Relaxed structures: Pt7Pd

Biaxial strain was applied to Pt7Pd in the (001) plane. Positive strain is tensile. The atoms and the rest of the lattice relaxed, so that the only stress is the imposed one.

Pt7Pd (Fm-3m), relaxed in PBEsol (VASP):
{"group": "Fm-3m", "cell": {"a": 7.818}, "sites": [["Pd", "4a", 0, 0, 0], ["Pt", "4b", 0, 0, 0.5], ["Pt", "24d", 0, 0.25, 0.25]]}

Pt7Pd (Fm-3m), relaxed in TM (VASP):
{"group": "Fm-3m", "cell": {"a": 7.827}, "sites": [["Pd", "4a", 0, 0, 0], ["Pt", "4b", 0, 0, 0.5], ["Pt", "24d", 0, 0.25, 0.25]]}

Pt7Pd (Fm-3m), +0.75% biaxial strain in the (001) plane, relaxed in r2SCAN (VASP):
{"group": "I4/mmm", "cell": {"a": 5.61, "c": 7.791}, "sites": [["Pd", "2a", 0, 0, 0], ["Pt", "2b", 0, 0, 0.5], ["Pt", "4c", 0, 0.5, 0], ["Pt", "8f", 0.25, 0.25, 0.25]]}

Pt7Pd (Fm-3m), +0.75% biaxial strain in the (001) plane, relaxed in PBEsol (VASP):
{"group": "I4/mmm", "cell": {"a": 5.57, "c": 7.738}, "sites": [["Pd", "2a", 0, 0, 0], ["Pt", "2b", 0, 0, 0.5], ["Pt", "4c", 0, 0.5, 0], ["Pt", "8f", 0.25, 0.25, 0.25]]}

Pt7Pd (Fm-3m), +0.75% biaxial strain in the (001) plane, relaxed in TM (VASP):
{"group": "I4/mmm", "cell": {"a": 5.576, "c": 7.745}, "sites": [["Pd", "2a", 0, 0, 0], ["Pt", "2b", 0, 0, 0.5], ["Pt", "4c", 0, 0.5, 0], ["Pt", "8f", 0.25, 0.25, 0.25]]}

Pt7Pd (Fm-3m), +1.5% biaxial strain in the (001) plane, relaxed in r2SCAN (VASP):
{"group": "I4/mmm", "cell": {"a": 5.652, "c": 7.705}, "sites": [["Pd", "2a", 0, 0, 0], ["Pt", "2b", 0, 0, 0.5], ["Pt", "4c", 0, 0.5, 0], ["Pt", "8f", 0.25, 0.25, 0.25]]}

Pt7Pd (Fm-3m), +1.5% biaxial strain in the (001) plane, relaxed in PBEsol (VASP):
{"group": "I4/mmm", "cell": {"a": 5.611, "c": 7.656}, "sites": [["Pd", "2a", 0, 0, 0], ["Pt", "2b", 0, 0, 0.5], ["Pt", "4c", 0, 0.5, 0], ["Pt", "8f", 0.25, 0.25, 0.25]]}

Pt7Pd (Fm-3m), +1.5% biaxial strain in the (001) plane, relaxed in TM (VASP):
{"group": "I4/mmm", "cell": {"a": 5.617, "c": 7.66}, "sites": [["Pd", "2a", 0, 0, 0], ["Pt", "2b", 0, 0, 0.5], ["Pt", "4c", 0, 0.5, 0], ["Pt", "8f", 0.25, 0.25, 0.25]]}

Pt7Pd (Fm-3m), +2.25% biaxial strain in the (001) plane, relaxed in r2SCAN (VASP):
{"group": "I4/mmm", "cell": {"a": 5.694, "c": 7.615}, "sites": [["Pd", "2a", 0, 0, 0], ["Pt", "2b", 0, 0, 0.5], ["Pt", "4c", 0, 0.5, 0], ["Pt", "8f", 0.25, 0.25, 0.25]]}

Pt7Pd (Fm-3m), +2.25% biaxial strain in the (001) plane, relaxed in PBEsol (VASP):
{"group": "I4/mmm", "cell": {"a": 5.653, "c": 7.571}, "sites": [["Pd", "2a", 0, 0, 0], ["Pt", "2b", 0, 0, 0.5], ["Pt", "4c", 0, 0.5, 0], ["Pt", "8f", 0.25, 0.25, 0.25]]}

Pt7Pd (Fm-3m), +2.25% biaxial strain in the (001) plane, relaxed in TM (VASP):
{"group": "I4/mmm", "cell": {"a": 5.659, "c": 7.572}, "sites": [["Pd", "2a", 0, 0, 0], ["Pt", "2b", 0, 0, 0.5], ["Pt", "4c", 0, 0.5, 0], ["Pt", "8f", 0.25, 0.25, 0.25]]}

Pt7Pd (Fm-3m), +2.25% biaxial strain in the (001) plane, other dimensions held, relaxed in r2SCAN (VASP):
{"group": "I4/mmm", "cell": {"a": 5.694, "c": 7.875}, "sites": [["Pd", "2a", 0, 0, 0], ["Pt", "2b", 0, 0, 0.5], ["Pt", "4c", 0, 0.5, 0], ["Pt", "8f", 0.25, 0.25, 0.25]]}

Pt7Pd (Fm-3m), +2.25% biaxial strain in the (001) plane, other dimensions held, relaxed in PBEsol (VASP):
{"group": "I4/mmm", "cell": {"a": 5.653, "c": 7.818}, "sites": [["Pd", "2a", 0, 0, 0], ["Pt", "2b", 0, 0, 0.5], ["Pt", "4c", 0, 0.5, 0], ["Pt", "8f", 0.25, 0.25, 0.25]]}

Pt7Pd (Fm-3m), +2.25% biaxial strain in the (001) plane, other dimensions held, relaxed in TM (VASP):
{"group": "I4/mmm", "cell": {"a": 5.659, "c": 7.827}, "sites": [["Pd", "2a", 0, 0, 0], ["Pt", "2b", 0, 0, 0.5], ["Pt", "4c", 0, 0.5, 0], ["Pt", "8f", 0.25, 0.25, 0.25]]}
